Relaxed structures: ZrTiO4

Films of ZrTiO4 with (100) faces were cut to different thicknesses. Each has the bulk's composition, and bare surfaces. Indices refer to the conventional cell of the ordered crystal (C2). On the tetragonal axes of the simpler crystal in which Ti and Zr aren't told apart, (100) is of the type {112}. The in-plane lattice was held at the bulk's, and all atoms relaxed.

ZrTiO4 (C2), relaxed in PBEsol (GPAW):
{"group": "C2", "cell": {"a": 5.511, "b": 5.518, "c": 5.715, "beta": 118.16}, "sites": [["O", "4c", 0.1939, 0.88, 0.3898], ["O", "4c", 0.2175, 0.1267, 0.928], ["Ti", "2a", 0, 0.8543, 0], ["Zr", "2b", 0, 0.1324, 0.5]]}

The (100) surface of ZrTiO4 (C2), 4.9 Å film, relaxed in PBEsol (GPAW):
12
Lattice="5.7121 0 0 0 5.5227 0 0 0 17.5672" pbc="T T F"
O 0.34 3.065 6.742
O 3.016 2.243 6.776
Zr 4.373 3.305 7.741
Ti 1.55 2.257 7.813
O 4.227 5.192 8.37
O 1.387 0.507 8.499
O 2.516 3.268 9.068
O 5.388 2.43 9.197
Zr 5.242 0.543 9.826
Ti 2.353 5.018 9.754
O 3.563 0.303 10.825
O 0.887 5.005 10.791

The (100) surface of ZrTiO4 (C2), 7.3 Å film, relaxed in PBEsol (GPAW):
18
Lattice="5.7121 0 0 0 5.5227 0 0 0 20.0023" pbc="T T F"
O 2.737 2.098 6.685
O 0.108 3.348 6.653
Zr 4.092 3.246 7.589
Ti 1.256 2.342 7.71
O 5.105 1.986 8.628
O 2.118 3.535 8.717
O 4.248 4.825 8.929
O 1.581 0.698 8.964
Zr 5.458 0.534 10.001
Ti 2.602 5.015 10.001
O 3.622 0.698 11.038
O 0.955 4.825 11.073
O 3.085 3.535 11.285
O 0.098 1.986 11.374
Ti 3.947 2.342 12.292
Zr 1.111 3.246 12.413
O 2.466 2.098 13.317
O 5.095 3.348 13.35

The (100) surface of ZrTiO4 (C2), 9.7 Å film, relaxed in PBEsol (GPAW):
24
Lattice="5.7121 0 0 0 5.5227 0 0 0 22.4374" pbc="T T F"
O 0.123 3.29 6.639
O 2.775 2.085 6.703
Zr 4.107 3.273 7.591
Ti 1.276 2.309 7.711
O 5.111 2.084 8.713
O 2.14 3.496 8.724
O 1.508 0.686 8.944
O 4.192 4.9 8.887
Zr 5.355 0.594 10.038
Ti 2.527 5.003 9.962
O 0.845 4.75 10.921
O 3.498 0.666 11.027
O 3.006 3.427 11.41
O 5.659 1.989 11.516
Zr 1.149 3.355 12.399
Ti 3.977 2.241 12.475
O 4.996 3.448 13.494
O 2.312 2.138 13.55
O 4.363 0.735 13.713
O 1.393 4.846 13.725
Ti 5.228 5.071 14.726
Zr 2.397 0.511 14.846
O 3.729 4.847 15.734
O 0.669 0.529 15.799
